Relaxed structures: FeNiP

In FeNiP, every Fe atom was replaced by Cr, Co or Pd. Each began in the structure of FeNiP, and the atoms and the lattice relaxed within its symmetry.

FeNiP (P-62m), spin-polarized, relaxed in SCAN+rVV10 (VASP):
{"group": "P-62m", "cell": {"a": 5.723, "c": 3.449}, "sites": [["Fe", "3f", 0, 0.4079, 0], ["Ni", "3g", 0, 0.7463, 0.5], ["P", "1a", 0, 0, 0], ["P", "2d", "1/3", "2/3", 0.5]]}

CrNiP (P-62m), spin-polarized, relaxed in SCAN+rVV10 (VASP):
{"group": "P-62m", "cell": {"a": 5.916, "c": 3.484}, "sites": [["Cr", "3f", 0, 0.4043, 0], ["Ni", "3g", 0, 0.7454, 0.5], ["P", "1a", 0, 0, 0], ["P", "2d", "1/3", "2/3", 0.5]]}

CrNiP (P-62m), spin-polarized, relaxed in HSE06 (our DFT code):
{"group": "P-62m", "cell": {"a": 5.999, "c": 3.506}, "sites": [["Cr", "3f", 0, 0.4041, 0], ["Ni", "3g", 0, 0.7437, 0.5], ["P", "1a", 0, 0, 0], ["P", "2d", "1/3", "2/3", 0.5]]}

CoNiP (P-62m), relaxed in r2SCAN (our DFT code):
{"group": "P-62m", "cell": {"a": 5.768, "c": 3.293}, "sites": [["Co", "3f", 0, 0.3905, 0], ["Ni", "3g", 0, 0.7391, 0.5], ["P", "1a", 0, 0, 0], ["P", "2d", "1/3", "2/3", 0.5]]}

CoNiP (P-62m), relaxed in SCAN+rVV10 (VASP):
{"group": "P-62m", "cell": {"a": 5.754, "c": 3.259}, "sites": [["Co", "3f", 0, 0.3909, 0], ["Ni", "3g", 0, 0.7383, 0.5], ["P", "1a", 0, 0, 0], ["P", "2d", "1/3", "2/3", 0.5]]}

CoNiP (P-62m), relaxed in HSE06 (our DFT code):
{"group": "P-62m", "cell": {"a": 5.763, "c": 3.236}, "sites": [["Co", "3f", 0, 0.3898, 0], ["Ni", "3g", 0, 0.7377, 0.5], ["P", "1a", 0, 0, 0], ["P", "2d", "1/3", "2/3", 0.5]]}

PdNiP (P-62m), relaxed in r2SCAN (our DFT code):
{"group": "P-62m", "cell": {"a": 5.98, "c": 3.625}, "sites": [["Ni", "3g", 0, 0.7459, 0.5], ["P", "1a", 0, 0, 0], ["P", "2d", "1/3", "2/3", 0.5], ["Pd", "3f", 0, 0.4049, 0]]}

PdNiP (P-62m), relaxed in SCAN+rVV10 (VASP):
{"group": "P-62m", "cell": {"a": 5.952, "c": 3.59}, "sites": [["Ni", "3g", 0, 0.7461, 0.5], ["P", "1a", 0, 0, 0], ["P", "2d", "1/3", "2/3", 0.5], ["Pd", "3f", 0, 0.4048, 0]]}

PdNiP (P-62m), relaxed in HSE06 (our DFT code):
{"group": "P-62m", "cell": {"a": 5.937, "c": 3.612}, "sites": [["Ni", "3g", 0, 0.75, 0.5], ["P", "1a", 0, 0, 0], ["P", "2d", "1/3", "2/3", 0.5], ["Pd", "3f", 0, 0.4154, 0]]}

PdNiP (P-62m), held on the lattice of FeNiP, relaxed in r2SCAN (our DFT code):
{"group": "P-62m", "cell": {"a": 5.801, "c": 3.426}, "sites": [["Ni", "3g", 0, 0.7495, 0.5], ["P", "1a", 0, 0, 0], ["P", "2d", "1/3", "2/3", 0.5], ["Pd", "3f", 0, 0.4117, 0]]}

PdNiP (P-62m), held on the lattice of FeNiP, relaxed in PBEsol (our DFT code):
{"group": "P-62m", "cell": {"a": 5.704, "c": 3.367}, "sites": [["Ni", "3g", 0, 0.7496, 0.5], ["P", "1a", 0, 0, 0], ["P", "2d", "1/3", "2/3", 0.5], ["Pd", "3f", 0, 0.412, 0]]}

PdNiP (P-62m), held on the lattice of FeNiP, relaxed in SCAN+rVV10 (VASP):
{"group": "P-62m", "cell": {"a": 5.722, "c": 3.454}, "sites": [["Ni", "3g", 0, 0.7497, 0.5], ["P", "1a", 0, 0, 0], ["P", "2d", "1/3", "2/3", 0.5], ["Pd", "3f", 0, 0.4122, 0]]}

PdNiP (P-62m), held on the lattice of FeNiP, relaxed in HSE06 (our DFT code):
{"group": "P-62m", "cell": {"a": 5.804, "c": 3.656}, "sites": [["Ni", "3g", 0, 0.7506, 0.5], ["P", "1a", 0, 0, 0], ["P", "2d", "1/3", "2/3", 0.5], ["Pd", "3f", 0, 0.4165, 0]]}
